Pd6Pt2In (Immm)

This crystal was built from Pt8In (I4/mmm) by replacing 75% of the Pt by Pd in an ordered pattern.

Method
r2SCAN: meta-GGA DFT, gave the structure
HISS: hybrid DFT, relaxed for itself
PBEsol: plane-wave DFT, relaxed for itself
SevenNet-0: machine-learned potential, relaxed for itself

Computing times, on virtual CPUs of a shared AMD EPYC server
Method | k-points | One run
r2SCAN | 9×9×9 | 2.3 min on 1 CPU
PBEsol | 9×9×9 | 80 s on 1 CPU
HISS | 9×9×9 | 63 s on 16 CPUs
SevenNet-0 | n/a | under 1 s on 1 CPU
One run is the wall time to compute the 9-atom cell from scratch, at fixed geometry with those k-points, plus any analysis of its bands, orbitals and charges, which differs between methods.

HISS tends to make a metal's bands too wide and its moments too large, so a GGA is often nearer to measurement. HISS is a doubly range-separated hybrid on PBE, with exact exchange only at middle range. The density of states is a broadened average over interpolated bands, and can be 20% or more from the value at the Fermi level itself.

Structure
The crystal is orthorhombic (Immm). Its primitive cell in fractional coordinates:
a, b, c = 6.26, 6.26, 6.26 Å; α, β, γ = 96.07°, 95.19°, 143.49°
In 0 0 0
Pd 0.332 0.3329 0.6649
Pd 0.668 0.6671 0.3351
Pd 0.332 0.6671 0.9991
Pd 0.668 0.3329 0.0009
Pd 0 0.3348 0.3348
Pd 0 0.6652 0.6652
Pt 0.3355 0 0.3355
Pt 0.6645 0 0.6645

Stability
At 0 K, PBEsol finds no imaginary vibration at the zone centre. Its r2SCAN energy of mixing from Pt8In and Pd8In in the I4/mmm structure is −18 meV/atom.

Properties
Property | r2SCAN | HISS | PBEsol | SevenNet-0
Formation energy (eV/atom) | −0.248 | n/a | −0.224 | −0.179
Volume per atom (Å³) | 15.40 | 15.28 | 15.07 | 16.12
Bulk modulus (GPa) | 193 | n/a | 208 | 169
Density of states within 0.4 eV of E_F (states/eV per atom) | 1.00 | 0.62 | 1.06 | n/a
Shear modulus (GPa) | 53 | n/a | 62 | 35
Debye temperature from elasticity (K) | 266 | n/a | 285 | 219

It has no band gap in r2SCAN, and the states at the Fermi level are mainly Pd d and Pt d. It has none in HISS either.